AuAgIn (P3m1)

The starting structure is that of Ag (P6_3/mmc), with 1/3 of the Ag replaced by In and 1/3 of the Ag replaced by Au in one ordered arrangement.

How was it computed?
The geometry is from PBEsol (420 eV cutoff) under symmetry constraints. Values from the machine-learned potential PET-OMat-S follow a separate relaxation.

Computing times, on virtual CPUs of a shared Intel Xeon (Granite Rapids) server
Method | k-points | One run
PBEsol | 13×13×3 | 77 s on 1 CPU
r2SCAN | 13×13×3 | 75 s on 1 CPU
PET-OMat-S | n/a | under 1 s on 1 CPU
One run is the wall time to compute the 6-atom cell from scratch, at fixed geometry with those k-points, plus any analysis of its bands, orbitals and charges, which differs between methods.

PBEsol: This metal's shear constants change too much with the k-mesh or smearing to give. The plasma energy is the unscreened one, from the bands' slopes on the Fermi surface, which was sampled on a fine grid of its own, and not on the k-mesh. It is not the plasmon's energy, which is shifted by transitions between bands. Among metals that have been measured, Drude fits to optical data mostly come within 10% of such values for simple and noble metals. They are up to about 40% lower for transition metals and their compounds, and lower still for strongly correlated ones. The mean over directions is a root mean square. Spin-orbit coupling can matter with Au: in tests on metals with 5d elements, it lowered the plasma energy by 5% typically and 17% at most. The resistivity is only the part that phonons cause in a perfect, ordered crystal, by the Boltzmann equation with harmonic phonons and no thermal expansion. In tests, half of 39 compounds measured 1.2 to 2 times PBEsol's, in part from their defects. A third measured more, carbides often several times as much, and a few somewhat less. Spin-orbit coupling is left out, and can matter with Au: in tests with Ta, W, Re, Ir and Pt, leaving it out put the resistivity 4 to 36% low. The mean over directions is the inverse of the mean conductivity, and is near a polycrystal's value.

What does the calculation predict?
Formation energy (eV/atom): PBEsol gives −0.008, PET-OMat-S gives −0.038
Volume per atom (Å³): PBEsol gives 18.77, PET-OMat-S gives 20.35
Resistivity from phonons at 300 K (mean over directions), in μΩ cm: PBEsol gives 19.2
Drude plasma energy (mean over directions), in eV: PBEsol gives 6.76

It has no band gap in PBEsol.

What is known of its stability?
At 0 K, PBEsol finds no imaginary vibration in a supercell of 108 atoms.

Where are the atoms?
data_AuAgIn
_symmetry_space_group_name_H-M 'P3m1'
_symmetry_Int_Tables_number 156
_cell_length_a 3.098
_cell_length_b 3.098
_cell_length_c 13.55
_cell_angle_alpha 90
_cell_angle_beta 90
_cell_angle_gamma 120
loop_
_atom_site_label
_atom_site_fract_x
_atom_site_fract_y
_atom_site_fract_z
Ag1 0.6667 0.3333 0.5878
Ag2 0.3333 0.6667 0.7503
In1 0.3333 0.6667 0.0801
In2 0.3333 0.6667 0.4185
Au1 0.6667 0.3333 0.2494
Au2 0.6667 0.3333 0.9138